Cubic Sr4H7F from first principles

This crystal was built from SrF2 (Fm-3m) by replacing 87.5% of the F by H in an ordered pattern.

Method
VASP relaxed the cell in r2SCAN, with PBE PAW potentials (H, F, Sr_sv), a 520 eV cutoff, Gaussian smearing of 0.02 eV. A copy was also relaxed with the machine-learned potential PET-MAD-S 1.6.

Computing times, on virtual CPUs of a shared server
Method | k-points | One run
r2SCAN (VASP) | 4×4×4 | 3.3 min on 1 CPU
PET-MAD-S 1.6 | n/a | under 1 s on 1 CPU
One run is the wall time to compute the 12-atom cell from scratch, at fixed geometry with those k-points, plus any analysis of its bands, orbitals and charges, which differs between methods.

Structure
The crystal is cubic (P-43m). Its primitive cell in extended XYZ format, in Å:
12
Lattice="0 0 -5.8472 0 -5.8472 0 -5.8472 0 0" pbc="T T T"
H -1.462 -1.462 -1.462
H -4.385 -4.385 -1.462
H -4.385 -1.462 -4.385
H -1.462 -4.385 -4.385
H -4.385 -4.385 -4.385
H -1.462 -1.462 -4.385
H -1.462 -4.385 -1.462
F -4.385 -1.462 -1.462
Sr -5.838 -0.009 -0.009
Sr -2.933 -2.915 -0.009
Sr -2.933 -0.009 -2.915
Sr -5.838 -2.915 -2.915

Sr has 1 F at 2.52 and 7 H at 2.53 to 2.55 Å.

Properties
Property | r2SCAN | PET-MAD-S 1.6
Band gap (eV) | 1.90 | n/a
Formation energy (eV/atom) | −1.088 | −1.098
Volume per atom (Å³) | 16.66 | 16.43
Bulk modulus (GPa) | 41 | 39
Harmonic-mean electron mass (m_e) | 0.579 | n/a
Harmonic-mean hole mass (m_e) | 0.48 | n/a
Shear modulus (GPa) | 28 | 32
Debye temperature from elasticity (K) | 385 | 410

In r2SCAN the gap is direct in this ordered cell; the valence edge is mainly H s; the conduction edge is mainly Sr d.

Stability
At 0 K, r2SCAN finds no imaginary vibration at the zone centre.